Relaxed structures: In2GaBSb4

One point defect at a time was put into In2GaBSb4: Ga vacancy; Ga-on-In antisite. The perfect cell has 32 atoms. Its lattice was held, and the atoms relaxed.

A neutral Ga vacancy in In2GaBSb4 (Pmm2), 32-atom cell, relaxed in r2SCAN:
{"group": "Fmm2", "cell": {"a": 17.161, "b": 17.208, "c": 12.509}, "sites": [["B", "8b", 0.25, 0.25, 0.0063], ["B", "8c", 0, 0.2475, 0.5069], ["Ga", "4a", 0, 0, 0.4983], ["Ga", "8d", 0.2452, 0, 0.9906], ["In", "16e", 0.12, 0.1351, 0.2447], ["In", "16e", 0.1257, 0.1268, 0.7564], ["Sb", "8c", 0, 0.134, 0.091], ["Sb", "8c", 0, 0.1359, 0.6104], ["Sb", "8d", 0.1059, 0, 0.8952], ["Sb", "8d", 0.1253, 0, 0.3706], ["Sb", "16e", 0.1249, 0.2497, 0.4071], ["Sb", "16e", 0.25, 0.1361, 0.6076]]}

A neutral Ga vacancy in In2GaBSb4 (Pmm2), 32-atom cell, relaxed in PBEsol:
{"group": "Fmm2", "cell": {"a": 17.038, "b": 17.099, "c": 12.443}, "sites": [["B", "8b", 0.25, 0.25, 0.0062], ["B", "8c", 0, 0.2483, 0.5059], ["Ga", "4a", 0, 0, 0.4991], ["Ga", "8d", 0.2434, 0, 0.9899], ["In", "16e", 0.1186, 0.1358, 0.2442], ["In", "16e", 0.1257, 0.1261, 0.7572], ["Sb", "8c", 0, 0.1314, 0.0865], ["Sb", "8c", 0, 0.1373, 0.6101], ["Sb", "8d", 0.1008, 0, 0.8984], ["Sb", "8d", 0.1259, 0, 0.3703], ["Sb", "16e", 0.1249, 0.2498, 0.4085], ["Sb", "16e", 0.2497, 0.1363, 0.1075]]}

A neutral Ga-on-In antisite in In2GaBSb4 (Pmm2), 32-atom cell, relaxed in r2SCAN:
32
Lattice="-8.5806 0 -6.2545 8.5806 0 -6.2545 0 -8.6041 -6.2545" pbc="T T T"
Sb 2.145 -8.501 -14.196
Sb 2.145 -4.379 -13.744
Sb -2.172 -4.32 -13.648
Ga 0.019 -8.589 -12.593
Ga 4.271 -8.589 -12.593
Ga -8.563 -8.593 -12.509
Ga -4.308 -8.593 -12.509
B -0.004 -4.33 -12.471
B 4.294 -4.33 -12.471
B -4.327 -4.309 -12.406
Sb -0.008 -6.252 -11.171
Sb 4.298 -6.252 -11.171
Sb 0.009 -2.387 -11.177
Sb -4.374 -6.231 -11.071
Ga -6.435 -6.273 -9.381
In -2.153 -6.298 -9.374
In 2.145 -6.283 -9.378
In 6.443 -6.298 -9.374
In -6.435 -2.31 -9.371
In -2.142 -2.324 -9.377
In 2.145 -2.29 -9.378
In 6.432 -2.324 -9.377
Sb 2.145 -8.6 -7.824
Sb -2.167 -0.003 -7.825
Sb -2.119 -4.32 -7.394
Sb 2.145 -4.287 -7.401
B 0.037 -4.309 -6.151
Sb -4.3 -2.387 -4.923
Sb 0.01 -2.342 -4.914
Sb 4.28 -2.342 -4.914
Sb 0.084 -6.231 -4.816
Sb -2.123 -0.003 -1.57

A neutral Ga-on-In antisite in In2GaBSb4 (Pmm2), 32-atom cell, relaxed in PBEsol:
32
Lattice="-8.5192 0 -6.2213 8.5192 0 -6.2213 0 -8.5495 -6.2213" pbc="T T T"
Sb 2.13 -8.447 -14.133
Sb 2.13 -4.351 -13.647
Sb -2.156 -4.294 -13.552
Ga 0.02 -8.536 -12.527
Ga 4.24 -8.536 -12.527
Ga -8.503 -8.536 -12.439
Ga -4.276 -8.536 -12.439
B 0 -4.301 -12.409
B 4.26 -4.301 -12.409
B -4.293 -4.282 -12.345
Sb -0.007 -6.206 -11.118
Sb 4.266 -6.206 -11.118
Sb 0.01 -2.379 -11.124
Sb -4.341 -6.182 -11.016
Ga -6.389 -6.217 -9.33
In -2.135 -6.243 -9.322
In 2.13 -6.23 -9.327
In 6.395 -6.243 -9.322
In -6.389 -2.307 -9.318
In -2.126 -2.326 -9.325
In 2.13 -2.29 -9.324
In 6.386 -2.326 -9.325
Sb 2.13 -8.543 -7.791
Sb -2.153 -0.004 -7.796
Sb -2.103 -4.294 -7.331
Sb 2.13 -4.26 -7.341
B 0.033 -4.282 -6.123
Sb -4.27 -2.379 -4.902
Sb 0.01 -2.334 -4.894
Sb 4.249 -2.334 -4.894
Sb 0.082 -6.182 -4.795
Sb -2.107 -0.004 -1.575
